LaPtZnAl2 (I4mm)

LaPtZnAl2 was modelled from SrPtZnAl2 (I4mm) by replacing Sr by La.

Method
r2SCAN: meta-GGA DFT (our DFT code), gave the structure
HSE06: hybrid DFT (our DFT code), relaxed for itself

Computing times, on virtual CPUs of a shared AMD EPYC server
Method | k-points | One run
r2SCAN (our DFT code) | 9×9×9 | 49 s on 1 CPU
r2SCAN+D3(BJ)-ATM (our DFT code) | 9×9×9 | 42 s on 1 CPU
r2SCAN-L (VASP) | 9×9×9 | not given
HSE06 (our DFT code) | 7×7×7 | 93 s on 4 CPUs
HSEsol+SOC (our DFT code) | 7×7×7 | 1.7 min on 16 CPUs
One run is the wall time to compute the 5-atom cell from scratch, at fixed geometry with those k-points, plus any analysis of its bands, orbitals and charges, which differs between methods.

The plasma energy is the unscreened one, from the bands' slopes on the Fermi surface, which was sampled on a fine grid of its own, and not on the k-mesh. It is not the plasmon's energy, which is shifted by transitions between bands. Among metals that have been measured, Drude fits to optical data mostly come within 10% of such values for simple and noble metals. They are up to about 40% lower for transition metals and their compounds, and lower still for strongly correlated ones. The mean over directions is a root mean square. Spin-orbit coupling can matter with Pt: in tests on metals with 5d elements, it lowered the plasma energy by 5% typically and 17% at most. The resistivity is only the part that phonons cause in a perfect, ordered crystal, by the Boltzmann equation with harmonic phonons and no thermal expansion. In tests, half of 74 compounds measured 1.1 to 2 times r2SCAN's value, or 1.2 to 2.1 times PBEsol's, in part from their defects. A quarter measured more, carbides often several times as much, and a few about a third less than was computed. Spin-orbit coupling is left out, and can matter with Pt: in tests with Ta, W, Re, Ir and Pt, leaving it out put the resistivity 4 to 36% low. The mean over directions is the inverse of the mean conductivity, and is near a polycrystal's value. HSE06 tends to make a metal's bands too wide and its moments too large, so a GGA is often nearer to measurement.

Properties
Property | r2SCAN | HSE06
Formation energy (eV/atom) | −0.857 | −0.876
Volume per atom (Å³) | 19.84 | 20.05
Resistivity from phonons at 300 K (mean over directions), in μΩ cm | 22.2 | n/a
Drude plasma energy (mean over directions), in eV | 4.75 | n/a

It has no band gap in r2SCAN. It has none in HSE06 or HSEsol+SOC either.

Stability
At 0 K, r2SCAN finds no imaginary vibration in a supercell of 135 atoms.

Structure
The crystal is tetragonal (I4mm). Its primitive cell in JSON:
{"lattice_angstrom": [[0.0, -4.2605, 0.0], [-4.2605, 0.0, 0.0], [2.1302, -2.1302, -5.4655]], "species": ["Al", "Al", "Zn", "La", "Pt"], "fractional": [[0.7496, 0.7504, 0.5007], [0.2496, 0.2504, 0.5007], [0.6073, 0.3927, 0.7855], [0.0032, 0.9968, 0.9936], [0.3721, 0.6279, 0.2559]]}